Relaxed structures: Cu2ZnSnS4

Biaxial strain was applied to Cu2ZnSnS4 in the (001) plane. Positive strain is tensile. The atoms and the rest of the lattice relaxed, so that the only stress is the imposed one.

Cu2ZnSnS4 (I-4), +1% biaxial strain in the (001) plane, relaxed in r2SCAN (VASP):
{"group": "I-4", "cell": {"a": 5.466, "c": 10.687}, "sites": [["Cu", "2a", 0, 0, 0], ["Cu", "2d", 0, 0.5, 0.75], ["S", "8g", 0.2365, 0.7574, 0.8708], ["Sn", "2b", 0, 0, 0.5], ["Zn", "2c", 0, 0.5, 0.25]]}

Cu2ZnSnS4 (I-4), +1% biaxial strain in the (001) plane, relaxed in PBE (GPAW):
{"group": "I-4", "cell": {"a": 5.529, "c": 10.81}, "sites": [["Cu", "2a", 0, 0, 0], ["Cu", "2d", 0, 0.5, 0.75], ["S", "8g", 0.2361, 0.7577, 0.8707], ["Sn", "2b", 0, 0, 0.5], ["Zn", "2c", 0, 0.5, 0.25]]}

Cu2ZnSnS4 (I-4), +2% biaxial strain in the (001) plane, relaxed in r2SCAN (VASP):
{"group": "I-4", "cell": {"a": 5.521, "c": 10.552}, "sites": [["Cu", "2a", 0, 0, 0], ["Cu", "2d", 0, 0.5, 0.75], ["S", "8g", 0.2372, 0.7571, 0.8707], ["Sn", "2b", 0, 0, 0.5], ["Zn", "2c", 0, 0.5, 0.25]]}

Cu2ZnSnS4 (I-4), +2% biaxial strain in the (001) plane, relaxed in PBE (GPAW):
{"group": "I-4", "cell": {"a": 5.584, "c": 10.677}, "sites": [["Cu", "2a", 0, 0, 0], ["Cu", "2d", 0, 0.5, 0.75], ["S", "8g", 0.2366, 0.7574, 0.8705], ["Sn", "2b", 0, 0, 0.5], ["Zn", "2c", 0, 0.5, 0.25]]}

Cu2ZnSnS4 (I-4), +3% biaxial strain in the (001) plane, relaxed in r2SCAN (VASP):
{"group": "I-4", "cell": {"a": 5.575, "c": 10.414}, "sites": [["Cu", "2a", 0, 0, 0], ["Cu", "2d", 0, 0.5, 0.75], ["S", "8g", 0.2379, 0.7568, 0.8706], ["Sn", "2b", 0, 0, 0.5], ["Zn", "2c", 0, 0.5, 0.25]]}

Cu2ZnSnS4 (I-4), +3% biaxial strain in the (001) plane, relaxed in PBE (GPAW):
{"group": "I-4", "cell": {"a": 5.639, "c": 10.542}, "sites": [["Cu", "2a", 0, 0, 0], ["Cu", "2d", 0, 0.5, 0.75], ["S", "8g", 0.2372, 0.7571, 0.8704], ["Sn", "2b", 0, 0, 0.5], ["Zn", "2c", 0, 0.5, 0.25]]}

Cu2ZnSnS4 (I-4), +3% biaxial strain in the (001) plane, other dimensions held, relaxed in r2SCAN (VASP):
{"group": "I-4", "cell": {"a": 5.575, "c": 10.82}, "sites": [["Cu", "2a", 0, 0, 0], ["Cu", "2d", 0, 0.5, 0.75], ["S", "8g", 0.2386, 0.7562, 0.8712], ["Sn", "2b", 0, 0, 0.5], ["Zn", "2c", 0, 0.5, 0.25]]}

Cu2ZnSnS4 (I-4), +3% biaxial strain in the (001) plane, other dimensions held, relaxed in PBE (GPAW):
{"group": "I-4", "cell": {"a": 5.639, "c": 10.943}, "sites": [["Cu", "2a", 0, 0, 0], ["Cu", "2d", 0, 0.5, 0.75], ["S", "8g", 0.2377, 0.7566, 0.871], ["Sn", "2b", 0, 0, 0.5], ["Zn", "2c", 0, 0.5, 0.25]]}
